Sm2Ir3PdSi4 (P-4m2)

This crystal was derived from La2Ir3PdSi4 (P-4m2) by replacing La by Sm.

PBEsol: plane-wave DFT (our DFT code), gave the structure
HSE06: hybrid DFT (our DFT code), relaxed for itself
SevenNet-0: machine-learned potential, relaxed for itself

Computing times, on virtual CPUs of a shared AMD EPYC server
Method | k-points | One run
PBEsol (our DFT code) | 7×7×3 | 86 s on 2 CPUs
HSEsol (our DFT code) | 7×7×3 | 11 min on 16 CPUs
HSE06 (our DFT code) | 7×7×3 | 5.5 min on 16 CPUs
SevenNet-0 | n/a | under 1 s on 1 CPU
PBEsol+DMFT (w2dynamics) | 8×8×4 | not given
One run is the wall time to compute the 10-atom cell from scratch, at fixed geometry with those k-points, plus any analysis of its bands, orbitals and charges, which differs between methods. DMFT's k-points and times are for primitive cells, which can have fewer atoms, and one run covers its bands and all the iterations of its loop.

PBEsol: Without U the 4f levels lie too near the Fermi level. HSE06: An open 4f shell can settle in one of several states, which need not be the lowest. HSE06 tends to make a metal's bands too wide and its moments too large, so a GGA is often nearer to measurement. The density of states is a broadened average over interpolated bands, and can be 20% or more from the value at the Fermi level itself. The spins were started parallel, and another order may lie lower.

Tetragonal, P-4m2 (No. 115), with a = 4.140 Å, c = 9.858 Å
Si 1c (1/2, 1/2, 1/2), 1d (0, 0, 1/2), 2g (1/2, 0, 0.132)
Pd 1b (1/2, 1/2, 0)
Sm 2g (0, 1/2, 0.257)
Ir 1a (0, 0, 0), 2g (1/2, 0, 0.374)

Property | PBEsol | HSE06 | SevenNet-0
Formation energy (eV/atom) | −0.953 | n/a | −1.028
Spin moment per atom (μB) | 1.13 | 1.05 | n/a
Volume per atom (Å³) | 16.90 | 16.94 | 17.42
Bulk modulus (GPa) | n/a | n/a | 159
Density of states at E_F (states/eV per atom) | 2.41 | 0.41 | n/a

It has no band gap in PBEsol, and the states at the Fermi level are mainly Sm f. It has none in HSEsol or HSE06 either. All-electron LDA in the program FLEUR disagrees on the density of states at E_F, giving 3.04 states/eV per atom. r2SCAN in our DFT code has no result, as its electronic state failed the program's own checks. Dynamical mean-field theory (PBEsol+DMFT in w2dynamics; U = 5.1 eV and J = 0.7 eV on Pd d; no 4f states) describes the paramagnet at 600 K. Such results depend on U and J. The paramagnet is a Fermi liquid. It has a mass enhancement of 1.0 and no large unscreened d moment.

At 0 K, SevenNet-0 finds no imaginary vibration in a supercell of 40 atoms.